Relaxed structures: Ba5Sr2Au2

Films of Ba5Sr2Au2 with (11-20) faces were cut to different thicknesses. Each has the bulk's composition, and bare surfaces. Indices refer to the conventional cell of the ordered crystal (P-3m1). The in-plane lattice was held at the bulk's, and all atoms relaxed.

Ba5Sr2Au2 (P-3m1), relaxed in PBEsol:
{"group": "P-3m1", "cell": {"a": 4.461, "c": 25.462}, "sites": [["Au", "2d", "1/3", "2/3", 0.9214], ["Ba", "1a", 0, 0, 0], ["Ba", "2d", "1/3", "2/3", 0.1503], ["Ba", "2d", "1/3", "2/3", 0.5712], ["Sr", "2c", 0, 0, 0.2931]]}

The (11-20) surface of Ba5Sr2Au2 (P-3m1), 4.5 Å film, relaxed in r2SCAN:
18
Lattice="26.2133 0 0 0 7.9401 0 0 0 15.2305" pbc="T T F"
Ba 11.342 1.913 6.275
Ba 14.871 6.027 6.275
Ba 4.219 0.762 6.42
Ba 21.995 7.178 6.42
Sr 18.234 2.277 6.506
Sr 7.979 5.663 6.506
Ba 0 3.97 6.567
Au 24.012 1.616 7.02
Au 2.201 6.324 7.02
Au 2.201 2.354 8.21
Au 24.012 5.586 8.21
Ba 0 0 8.663
Sr 7.979 1.693 8.724
Sr 18.234 6.247 8.724
Ba 21.995 3.208 8.81
Ba 4.219 4.732 8.81
Ba 14.871 2.057 8.956
Ba 11.342 5.883 8.956

The (11-20) surface of Ba5Sr2Au2 (P-3m1), 4.5 Å film, relaxed in PBEsol:
18
Lattice="25.4629 0 0 0 7.7257 0 0 0 15.2305" pbc="T T F"
Ba 11.051 1.893 6.311
Ba 14.412 5.833 6.311
Ba 4.144 0.844 6.409
Ba 21.319 6.882 6.409
Sr 17.703 2.201 6.489
Sr 7.76 5.524 6.489
Ba 0 3.863 6.587
Au 23.285 1.528 6.978
Au 2.178 6.198 6.978
Au 2.178 2.335 8.253
Au 23.285 5.39 8.253
Ba 0 0 8.644
Sr 7.76 1.661 8.741
Sr 17.703 6.064 8.741
Ba 21.319 3.019 8.822
Ba 4.144 4.707 8.822
Ba 14.412 1.97 8.919
Ba 11.051 5.755 8.919

The (11-20) surface of Ba5Sr2Au2 (P-3m1), 6.7 Å film, relaxed in r2SCAN:
27
Lattice="26.2133 0 0 0 7.9401 0 0 0 17.461" pbc="T T F"
Ba 22.373 1.196 6.5
Au 1.941 1.363 6.451
Ba 11.269 1.47 6.481
Ba 0 3.97 6.517
Ba 14.945 6.47 6.481
Au 24.272 6.577 6.451
Ba 3.841 6.744 6.5
Sr 18.546 3.756 6.713
Sr 7.667 4.184 6.713
Ba 0 0 8.731
Sr 7.595 0.177 8.731
Ba 14.94 2.453 8.731
Au 24.234 2.61 8.731
Ba 3.77 2.704 8.731
Ba 22.443 5.236 8.731
Au 1.98 5.33 8.731
Ba 11.273 5.487 8.731
Sr 18.619 7.763 8.731
Sr 18.546 3.756 10.748
Sr 7.667 4.184 10.748
Ba 0 3.97 10.944
Ba 22.373 1.196 10.961
Au 1.941 1.363 11.01
Ba 11.269 1.47 10.98
Ba 14.945 6.47 10.98
Au 24.272 6.577 11.01
Ba 3.841 6.744 10.961

The (11-20) surface of Ba5Sr2Au2 (P-3m1), 6.7 Å film, relaxed in PBEsol:
27
Lattice="25.4629 0 0 0 7.7257 0 0 0 17.461" pbc="T T F"
Ba 21.693 1.211 6.52
Au 1.908 1.301 6.454
Ba 0 3.863 6.535
Au 23.555 6.424 6.454
Ba 3.77 6.514 6.52
Ba 10.931 1.295 6.583
Ba 14.532 6.43 6.583
Sr 7.409 3.856 6.751
Sr 18.054 3.87 6.751
Ba 0 0 8.731
Sr 18.072 0.015 8.731
Ba 14.522 2.535 8.731
Ba 3.674 2.555 8.731
Au 23.514 2.563 8.731
Au 1.949 5.163 8.731
Ba 10.941 5.19 8.731
Ba 21.789 5.17 8.731
Sr 7.391 7.711 8.731
Sr 7.409 3.856 10.71
Sr 18.054 3.87 10.71
Ba 21.693 1.211 10.941
Ba 10.931 1.295 10.878
Ba 0 3.863 10.927
Ba 14.532 6.43 10.878
Ba 3.77 6.514 10.941
Au 1.908 1.301 11.007
Au 23.555 6.424 11.007

The (11-20) surface of Ba5Sr2Au2 (P-3m1), 8.9 Å film, relaxed in r2SCAN:
36
Lattice="26.2133 0 0 0 7.9401 0 0 0 19.6915" pbc="T T F"
Au 1.996 1.368 6.319
Au 24.217 6.572 6.319
Ba 11.243 1.376 6.414
Ba 14.971 6.564 6.414
Ba 22.368 1.236 6.515
Ba 0 3.97 6.457
Ba 3.845 6.705 6.515
Sr 18.528 3.808 6.743
Sr 7.685 4.133 6.743
Ba 0 0 8.584
Ba 3.782 2.691 8.638
Ba 22.432 5.249 8.638
Au 24.257 2.627 8.676
Au 1.957 5.313 8.676
Sr 7.588 0.11 8.802
Sr 18.625 7.83 8.802
Ba 14.956 2.572 8.868
Ba 11.257 5.369 8.868
Ba 11.257 1.399 10.823
Ba 14.956 6.542 10.823
Sr 18.625 3.86 10.89
Sr 7.588 4.08 10.89
Au 1.957 1.343 11.015
Au 24.257 6.597 11.015
Ba 22.432 1.279 11.054
Ba 0 3.97 11.108
Ba 3.782 6.661 11.054
Sr 7.685 0.163 12.949
Sr 18.528 7.778 12.949
Ba 0 0 13.235
Ba 3.845 2.734 13.176
Ba 22.368 5.206 13.176
Ba 14.971 2.594 13.277
Ba 11.243 5.346 13.277
Au 24.217 2.602 13.372
Au 1.996 5.338 13.372

The (11-20) surface of Ba5Sr2Au2 (P-3m1), 8.9 Å film, relaxed in PBEsol:
36
Lattice="25.4629 0 0 0 7.7257 0 0 0 19.6915" pbc="T T F"
Au 1.987 1.324 6.367
Au 23.476 6.401 6.367
Ba 10.961 1.361 6.529
Ba 0 3.863 6.512
Ba 14.502 6.365 6.529
Ba 21.689 1.247 6.579
Ba 3.774 6.479 6.579
Sr 17.949 3.711 6.783
Sr 7.514 4.015 6.783
Ba 0 0 8.576
Ba 3.73 2.578 8.665
Au 23.541 2.584 8.715
Au 1.922 5.142 8.715
Ba 21.733 5.148 8.665
Sr 7.421 0.094 8.841
Sr 18.042 7.631 8.841
Ba 14.509 2.515 8.887
Ba 10.953 5.211 8.887
Ba 10.953 1.348 10.805
Ba 14.509 6.378 10.805
Sr 18.042 3.768 10.85
Sr 7.421 3.957 10.85
Au 1.922 1.279 10.976
Ba 21.733 1.285 11.026
Ba 3.73 6.441 11.026
Au 23.541 6.446 10.976
Ba 0 3.863 11.116
Sr 7.514 0.152 12.908
Sr 17.949 7.573 12.908
Ba 3.774 2.616 13.112
Ba 21.689 5.11 13.112
Ba 0 0 13.179
Ba 14.502 2.502 13.163
Ba 10.961 5.223 13.163
Au 23.476 2.539 13.324
Au 1.987 5.187 13.324
